Trigonal CaGa2P2O7 from first principles

This crystal was built from CaGa2As2O7 (R32) by replacing As by P.

Method
The geometry is from HSE06 (our DFT code, 420 eV cutoff) under symmetry constraints. Single-point runs followed with G0W0@r2SCAN (VASP). Values from r2SCAN (our DFT code) follow a separate relaxation.

Computing times, on virtual CPUs of a shared AMD EPYC server
Method | k-points | One run
HSE06 (our DFT code) | 6×6×6 | 90 s on 4 CPUs
r2SCAN (our DFT code) | 6×6×6 | 72 s on 1 CPU
r2SCAN+rVV10 (our DFT code) | 6×6×6 | 38 s on 1 CPU
OFR2 (VASP) | 6×6×6 | not given
RS-DDH (our DFT code) | 3×3×3 | 53 s on 1 CPU
G0W0@r2SCAN (VASP) | 3×3×3 | not given
evGW0@r2SCAN (VASP) | 3×3×3 | not given
One run is the wall time to compute the 12-atom cell from scratch, at fixed geometry with those k-points, plus any analysis of its bands, orbitals and charges, which differs between methods. One run of RS-DDH (our DFT code) leaves out the run for its permittivity.

The G0W0@r2SCAN gap is rough, as its basis and k-mesh aren't fully converged. The formation energy's elemental references include orthorhombic P.

Structure
The crystal is trigonal (R32). Its primitive cell in POSCAR format:
CaGa2P2O7
1.0
-5.0378 0 0
2.5189 -4.3628 0
2.5189 1.4543 8.1015
O Ca Ga P
7 1 2 2
Direct
0 0.5 0.5
0.5062 0.9694 0.8141
0.8447 0.5368 0.8141
0.2773 0.3079 0.8141
0.1553 0.6921 0.1859
0.7227 0.0306 0.1859
0.4938 0.4632 0.1859
0 0 0
0.857 0.4285 0.2855
0.143 0.5715 0.7145
0.4794 0.2397 0.7192
0.5206 0.7603 0.2808

Properties
Property | Method and value
Band gap (eV) | HSE06 gives 4.94, G0W0@r2SCAN gives 6.24, r2SCAN gives 4.08
Formation energy (eV/atom) | HSE06 gives −2.094, r2SCAN gives −2.178
Volume per atom (Å³) | HSE06 gives 14.84, r2SCAN gives 14.72
Harmonic-mean electron mass (m_e) | r2SCAN gives 1.097
Harmonic-mean hole mass (m_e) | r2SCAN gives 1.84
Highest TO phonon at Γ (cm⁻¹) | HSE06 gives 1019, r2SCAN gives 1018

In HSE06 the gap is direct. The self-consistent evGW0@r2SCAN in the program VASP gives a band gap of 6.49 eV.

Stability
At 0 K, HSE06 finds no imaginary vibration at the zone centre, though PBEsol in our DFT code finds it unstable against strain.